Relaxed structures: CdInGaSe2Te2

In CdInGaSe2Te2, a fraction x of the Cd atoms was replaced by Zn. Every composition used one cell of 14 atoms with 2 of these sites, and the atoms and the lattice relaxed.

CdInGaSe2Te2 (C2), relaxed in HSE06 (VASP):
{"group": "C2", "cell": {"a": 8.574, "b": 11.485, "c": 6.157, "beta": 133.24}, "sites": [["Cd", "2a", 0, 0.999, 0], ["Ga", "2b", 0, 0.2631, 0.5], ["In", "2a", 0, 0.5011, 0], ["Se", "4c", 0.2326, 0.3645, 0.9765], ["Te", "4c", 0.2343, 0.6478, 0.4966]]}

CdInGaSe2Te2 (C2), relaxed in PBEsol (GPAW):
{"group": "C2", "cell": {"a": 8.423, "b": 11.352, "c": 6.054, "beta": 133.34}, "sites": [["Cd", "2a", 0, 0.9995, 0], ["Ga", "2b", 0, 0.2621, 0.5], ["In", "2a", 0, 0.5015, 0], ["Se", "4c", 0.2431, 0.3615, 0.9937], ["Te", "4c", 0.2274, 0.6508, 0.5002]]}

ZnCdIn2Ga2Se4Te4 (C2), relaxed in PBEsol (GPAW):
{"group": "C2", "cell": {"a": 8.662, "b": 11.361, "c": 8.308, "beta": 90.36}, "sites": [["Cd", "2b", 0, 0.4984, 0.5], ["Ga", "4c", 0.2487, 0.7624, 0.7536], ["In", "2a", 0, 0.499, 0], ["In", "2b", 0, 0.0042, 0.5], ["Se", "4c", 0.0009, 0.3587, 0.7528], ["Se", "4c", 0.0023, 0.87, 0.759], ["Te", "4c", 0.2404, 0.1419, 0.9778], ["Te", "4c", 0.2469, 0.6543, 0.4753], ["Zn", "2a", 0, 0.9991, 0]]}

ZnCdIn2Ga2Se4Te4 (C2), relaxed in r2SCAN (VASP):
{"group": "C2", "cell": {"a": 8.802, "b": 11.472, "c": 8.441, "beta": 90.39}, "sites": [["Cd", "2b", 0, 0.4978, 0.5], ["Ga", "4c", 0.2484, 0.7635, 0.7549], ["In", "2a", 0, 0.4989, 0], ["In", "2b", 0, 0.004, 0.5], ["Se", "4c", 0.0067, 0.3609, 0.2455], ["Se", "4c", 0.0092, 0.8721, 0.7583], ["Te", "4c", 0.2411, 0.1395, 0.9846], ["Te", "4c", 0.248, 0.6524, 0.4835], ["Zn", "2a", 0, 0.9981, 0]]}

ZnInGaSe2Te2 (C2), relaxed in HSE06 (VASP):
{"group": "C2", "cell": {"a": 8.324, "b": 11.46, "c": 6.013, "beta": 133.73}, "sites": [["Ga", "2b", 0, 0.2636, 0.5], ["In", "2a", 0, 0.5015, 0], ["Se", "4c", 0.249, 0.8694, 0.0135], ["Te", "4c", 0.2436, 0.6429, 0.5208], ["Zn", "2a", 0, 0.9979, 0]]}

ZnInGaSe2Te2 (C2), relaxed in r2SCAN (VASP):
{"group": "C2", "cell": {"a": 8.325, "b": 11.426, "c": 6.007, "beta": 133.81}, "sites": [["Ga", "2b", 0, 0.2363, 0.5], ["In", "2a", 0, 0.4988, 0], ["Se", "4c", 0.2348, 0.1307, 0.9886], ["Te", "4c", 0.2213, 0.8568, 0.4766], ["Zn", "2a", 0, 0.0021, 0]]}
